Relaxed structures: Ti3Au3Zn3Al2Ga

The Al and Ga atoms of Ti3Au3Zn3Al2Ga were arranged in different patterns on the sites that they share. All patterns used one cell of 24 atoms with 6 of these sites, and the atoms and the lattice relaxed.

Ti3Au3Zn3Al2Ga (P-1), P-1 order with 67% unlike pairs, relaxed in r2SCAN:
{"group": "P-1", "cell": {"a": 5.558, "b": 5.601, "c": 6.874, "alpha": 88.13, "beta": 88.77, "gamma": 61.11}, "sites": [["Al", "2i", 0.1664, 0.6646, 0.3335], ["Au", "1e", 0.5, 0.5, 0], ["Au", "2i", 0.1604, 0.17, 0.3382], ["Ga", "1d", 0.5, 0, 0], ["Ti", "1a", 0, 0, 0], ["Ti", "2i", 0.3378, 0.3268, 0.6703], ["Zn", "1c", 0, 0.5, 0], ["Zn", "2i", 0.3353, 0.8286, 0.6653]]}

Ti3Au3Zn3Al2Ga (P-1), P-1 order with 67% unlike pairs, relaxed in PBEsol:
{"group": "P-1", "cell": {"a": 5.532, "b": 5.565, "c": 6.836, "alpha": 88.19, "beta": 88.65, "gamma": 61.12}, "sites": [["Al", "2i", 0.1664, 0.6649, 0.3334], ["Au", "1e", 0.5, 0.5, 0], ["Au", "2i", 0.1609, 0.1699, 0.3378], ["Ga", "1d", 0.5, 0, 0], ["Ti", "1a", 0, 0, 0], ["Ti", "2i", 0.3376, 0.3269, 0.6702], ["Zn", "1c", 0, 0.5, 0], ["Zn", "2i", 0.3355, 0.8287, 0.6655]]}

Ti3Au3Zn3Al2Ga (P-1), P-1 order with 56% unlike pairs, relaxed in r2SCAN:
{"group": "P-1", "cell": {"a": 5.673, "b": 8.721, "c": 8.933, "alpha": 65.9, "beta": 72.32, "gamma": 71.27}, "sites": [["Al", "2i", 0.0844, 0.2504, 0.0839], ["Al", "2i", 0.253, 0.7514, 0.2505], ["Au", "1d", 0.5, 0, 0], ["Au", "1g", 0, 0.5, 0.5], ["Au", "2i", 0.1526, 0.0007, 0.6716], ["Au", "2i", 0.3272, 0.4968, 0.8371], ["Ga", "2i", 0.4192, 0.2506, 0.4165], ["Ti", "1a", 0, 0, 0], ["Ti", "1h", 0.5, 0.5, 0.5], ["Ti", "2i", 0.1719, 0.4981, 0.1696], ["Ti", "2i", 0.3417, 0.0014, 0.3367], ["Zn", "2i", 0.0838, 0.7504, 0.5832], ["Zn", "2i", 0.2467, 0.2503, 0.7516], ["Zn", "2i", 0.4129, 0.7498, 0.9187]]}

Ti3Au3Zn3Al2Ga (P-1), P-1 order with 56% unlike pairs, relaxed in PBEsol:
{"group": "P-1", "cell": {"a": 5.643, "b": 8.677, "c": 8.898, "alpha": 65.83, "beta": 72.1, "gamma": 71.18}, "sites": [["Al", "2i", 0.0845, 0.2504, 0.0839], ["Al", "2i", 0.2531, 0.7513, 0.2505], ["Au", "1d", 0.5, 0, 0], ["Au", "1g", 0, 0.5, 0.5], ["Au", "2i", 0.1534, 0.0007, 0.6711], ["Au", "2i", 0.3275, 0.4972, 0.8368], ["Ga", "2i", 0.4191, 0.2506, 0.4165], ["Ti", "1a", 0, 0, 0], ["Ti", "1h", 0.5, 0.5, 0.5], ["Ti", "2i", 0.1718, 0.4981, 0.1695], ["Ti", "2i", 0.3416, 0.0013, 0.3366], ["Zn", "2i", 0.0837, 0.7504, 0.5832], ["Zn", "2i", 0.2466, 0.2503, 0.7512], ["Zn", "2i", 0.413, 0.7498, 0.9184]]}

Ti3Au3Zn3Al2Ga (P-1), P-1 order with 44% unlike pairs, relaxed in r2SCAN:
{"group": "P-1", "cell": {"a": 5.668, "b": 8.733, "c": 8.927, "alpha": 65.95, "beta": 72.26, "gamma": 71.29}, "sites": [["Al", "1a", 0, 0, 0], ["Al", "1h", 0.5, 0.5, 0.5], ["Al", "2i", 0.3316, 0.9987, 0.3335], ["Au", "2i", 0.0879, 0.7548, 0.5794], ["Au", "2i", 0.2584, 0.2447, 0.7491], ["Au", "2i", 0.4142, 0.7594, 0.9133], ["Ga", "2i", 0.1664, 0.4998, 0.1651], ["Ti", "2i", 0.0813, 0.2558, 0.0813], ["Ti", "2i", 0.2471, 0.7453, 0.2493], ["Ti", "2i", 0.4112, 0.2534, 0.4135], ["Zn", "1d", 0.5, 0, 0], ["Zn", "1g", 0, 0.5, 0.5], ["Zn", "2i", 0.1662, 0.9999, 0.6665], ["Zn", "2i", 0.3365, 0.5002, 0.8313]]}

Ti3Au3Zn3Al2Ga (P-1), P-1 order with 44% unlike pairs, relaxed in PBEsol:
{"group": "P-1", "cell": {"a": 5.639, "b": 8.686, "c": 8.891, "alpha": 65.88, "beta": 72.08, "gamma": 71.21}, "sites": [["Al", "1a", 0, 0, 0], ["Al", "1h", 0.5, 0.5, 0.5], ["Al", "2i", 0.3316, 0.9988, 0.3336], ["Au", "2i", 0.0878, 0.7544, 0.5797], ["Au", "2i", 0.258, 0.2451, 0.7492], ["Au", "2i", 0.4145, 0.7586, 0.9136], ["Ga", "2i", 0.1661, 0.4998, 0.1652], ["Ti", "2i", 0.0813, 0.2557, 0.0813], ["Ti", "2i", 0.2471, 0.7455, 0.2493], ["Ti", "2i", 0.4112, 0.2534, 0.4136], ["Zn", "1d", 0.5, 0, 0], ["Zn", "1g", 0, 0.5, 0.5], ["Zn", "2i", 0.1663, 0.9999, 0.6665], ["Zn", "2i", 0.3366, 0.5002, 0.8317]]}
